Crystal record: BeZn4S4Te (R3m)

This crystal was derived from MgZn4S4Te (R3m; itself made from ZnS by substitution) by replacing Mg by Be.

We optimised the atoms and lattice with plane-wave r2SCAN in our DFT code, keeping the symmetry. For comparison we relaxed it with the hybrid HSE06 (our DFT code) and PBEsol (our DFT code).

Computing times, on virtual CPUs of a shared AMD EPYC server
Method | k-points | One run
r2SCAN (our DFT code) | 7×7×7 | 2.1 min on 1 CPU
PBEsol (our DFT code) | 7×7×7 | 68 s on 1 CPU
HSE06 (our DFT code) | 4×4×4 | 94 s on 2 CPUs
One run is the wall time to compute the 10-atom cell from scratch, at fixed geometry with those k-points, plus any analysis of its bands, orbitals and charges, which differs between methods. Semilocal runs correct the energies, forces and stresses of HSE06 (our DFT code) for a coarse k-mesh, and a single run's time leaves them out.

Spin-orbit coupling is left out of the properties listed below, though the crystal holds Te. The formation energy's elemental references include the S8 molecule. The HSE06 k-mesh is coarse, which can put its gap about 0.05 eV off.

The crystal is trigonal (R3m). Its primitive cell in POSCAR format:
BeZn4S4Te
1.0
1.9233 3.3312 0
-1.9233 3.3312 0
0 -2.2208 15.7826
Be S Zn Te
1 4 4 1
Direct
0.0039 0.0039 0.0116
0.3246 0.3246 0.9739
0.5121 0.5121 0.5363
0.7799 0.7799 0.3396
0.0479 0.0479 0.1438
0.2759 0.2759 0.8277
0.8618 0.8618 0.5853
0.4629 0.4629 0.3886
0.7307 0.7307 0.1921
0.9171 0.9171 0.7512

Be has 4 S at 2.09 to 2.30 Å.

At 0 K, r2SCAN finds no imaginary vibration at the zone centre.

Property | r2SCAN | HSE06 | PBEsol
Band gap (eV) | 0.75 | 1.16 | 0.23
Formation energy (eV/atom) | −0.855 | −0.840 | −0.703
Volume per atom (Å³) | 20.22 | 20.49 | 19.80
Harmonic-mean electron mass (m_e) | 0.204 | 0.207 | n/a
Harmonic-mean hole mass (m_e) | 0.32 | 0.31 | n/a

In r2SCAN the gap is direct; the valence edge is mainly Te p; the conduction edge is mainly Zn s and S s. TM in the program VASP has no result, as its relaxation didn't settle in 14 steps. mBJ in the program VASP has no result, as it failed a test of convergence.